Relaxed structures: RuBr3

One point defect at a time was put into RuBr3: Br vacancy; Br interstitial; Cu interstitial. The perfect cell has 24 atoms. Its lattice was held, and the atoms relaxed.

RuBr3 (P63/mcm), relaxed in r2SCAN+rVV10:
{"group": "P6_3/mcm", "cell": {"a": 6.434, "c": 5.812}, "sites": [["Br", "6g", 0, 0.3154, 0.25], ["Ru", "2b", 0, 0, 0]]}

RuBr3 (P63/mcm), relaxed in rVV10:
{"group": "P6_3/mcm", "cell": {"a": 6.429, "c": 5.923}, "sites": [["Br", "6g", 0, 0.321, 0.25], ["Ru", "2b", 0, 0, 0]]}

A neutral Br vacancy in RuBr3 (P63/mcm), 24-atom cell, relaxed in r2SCAN+rVV10:
23
Lattice="-5.8117 -5.5722 -3.2171 -5.8117 0 6.4342 -5.8117 5.5722 -3.2171" pbc="T T T"
Br -11.574 0 -5.99
Br -8.762 0 -3.598
Br -5.808 -1.793 -2.679
Br -11.78 -1.733 -2.687
Br -11.78 1.733 -2.687
Br -5.808 1.793 -2.679
Ru -10.31 0 -1.616
Ru -7.161 0 -1.637
Ru -4.456 0 -1.628
Ru -15.957 0 -1.485
Ru -13.093 0 -1.472
Br -8.737 -1.704 -0.653
Br -8.737 1.704 -0.653
Br -2.89 -1.694 -0.617
Br -2.89 1.694 -0.617
Br -5.817 0 0.432
Br -11.472 -3.843 0.529
Br -11.66 0 0.454
Br -11.472 3.843 0.529
Br -8.714 -3.826 2.736
Br -8.714 3.826 2.736
Br -8.679 0 2.833
Ru -7.137 0 4.823

A neutral Br vacancy in RuBr3 (P63/mcm), 24-atom cell, relaxed in rVV10:
23
Lattice="-5.9228 -5.5677 -3.2145 -5.9228 0 6.429 -5.9228 5.5677 -3.2145" pbc="T T T"
Br -11.802 0 -5.947
Br -8.931 0 -3.635
Br -12.006 -1.758 -2.715
Br -5.917 -1.821 -2.692
Br -12.006 1.758 -2.715
Br -5.917 1.821 -2.692
Ru -10.505 0 -1.618
Ru -7.31 0 -1.637
Ru -4.526 0 -1.621
Ru -16.261 0 -1.486
Ru -13.343 0 -1.474
Br -8.907 -1.738 -0.635
Br -2.942 -1.722 -0.584
Br -8.907 1.738 -0.635
Br -2.942 1.722 -0.584
Br -11.693 -3.812 0.504
Br -11.874 0 0.489
Br -5.931 0 0.467
Br -11.693 3.812 0.504
Br -8.88 -3.79 2.737
Br -8.88 3.79 2.737
Br -8.844 0 2.796
Ru -7.278 0 4.821

A neutral Br interstitial in RuBr3 (P63/mcm), 24-atom cell, relaxed in r2SCAN+rVV10:
25
Lattice="-5.8117 -5.5722 -3.2171 -5.8117 0 6.4342 -5.8117 5.5722 -3.2171" pbc="T T T"
Br -8.697 2.108 -4.208
Br -8.65 -0.4 -3.596
Br -5.688 -5.225 -2.815
Br -11.549 1.646 -2.695
Br -5.908 1.85 -2.669
Br -11.663 -1.767 -2.56
Br -5.671 -1.699 -2.463
Ru -13.147 0.041 -1.682
Ru -10.09 -0.073 -1.589
Ru -7.238 0.016 -1.547
Ru -4.445 0.251 -1.549
Br -2.895 2.057 -0.698
Br -8.743 1.772 -0.603
Br -8.628 -1.737 -0.461
Br -2.83 -1.101 -0.347
Br -11.659 0.099 0.35
Br -11.548 -3.604 0.446
Br -5.871 0.23 0.497
Br -11.689 3.963 0.62
Ru -10.169 -5.409 1.515
Br -8.663 -3.618 2.274
Br -8.824 3.931 2.609
Br -2.926 0.015 2.706
Br -8.742 0.185 2.87
Ru -7.138 0.303 4.805

A neutral Br interstitial in RuBr3 (P63/mcm), 24-atom cell, relaxed in rVV10:
25
Lattice="-5.9228 -5.5677 -3.2145 -5.9228 0 6.429 -5.9228 5.5677 -3.2145" pbc="T T T"
Br -8.871 2.075 -4.271
Br -8.821 -0.452 -3.598
Br -5.793 -5.228 -2.776
Br -11.756 1.69 -2.708
Br -6.033 1.88 -2.692
Br -11.891 -1.8 -2.579
Br -5.776 -1.727 -2.477
Ru -13.376 0.048 -1.679
Ru -10.299 -0.078 -1.573
Ru -7.378 0.008 -1.539
Ru -4.533 0.262 -1.548
Br -2.95 2.077 -0.673
Br -8.911 1.8 -0.582
Br -8.799 -1.761 -0.431
Br -2.888 -1.097 -0.322
Br -11.769 -3.566 0.43
Br -11.883 0.117 0.401
Br -5.985 0.227 0.538
Br -11.912 3.928 0.603
Ru -10.365 -5.404 1.511
Br -8.825 -3.578 2.252
Br -8.982 3.903 2.622
Br -2.971 0.015 2.677
Br -8.91 0.19 2.832
Ru -7.276 0.309 4.803

A neutral Cu interstitial in RuBr3 (P63/mcm), 24-atom cell, relaxed in r2SCAN+rVV10:
{"group": "R32", "cell": {"a": 11.144, "c": 17.435}, "sites": [["Br", "18f", 0.1039, 0.561, 0.084], ["Br", "18f", 0.105, 0.5585, 0.7491], ["Br", "18f", 0.1056, 0.8787, 0.7494], ["Cu", "3a", 0, 0, 0], ["Ru", "9d", 0, 0.6648, 0], ["Ru", "9e", 0, 0.6639, 0.5]]}

A neutral Cu interstitial in RuBr3 (P63/mcm), 24-atom cell, relaxed in rVV10:
{"group": "R32", "cell": {"a": 11.135, "c": 17.768}, "sites": [["Br", "18f", 0.1026, 0.5537, 0.7486], ["Br", "18f", 0.105, 0.8812, 0.7503], ["Br", "18f", 0.1068, 0.5582, 0.0839], ["Cu", "3a", 0, 0, 0], ["Ru", "9d", 0, 0.6626, 0], ["Ru", "9e", 0, 0.666, 0.5]]}
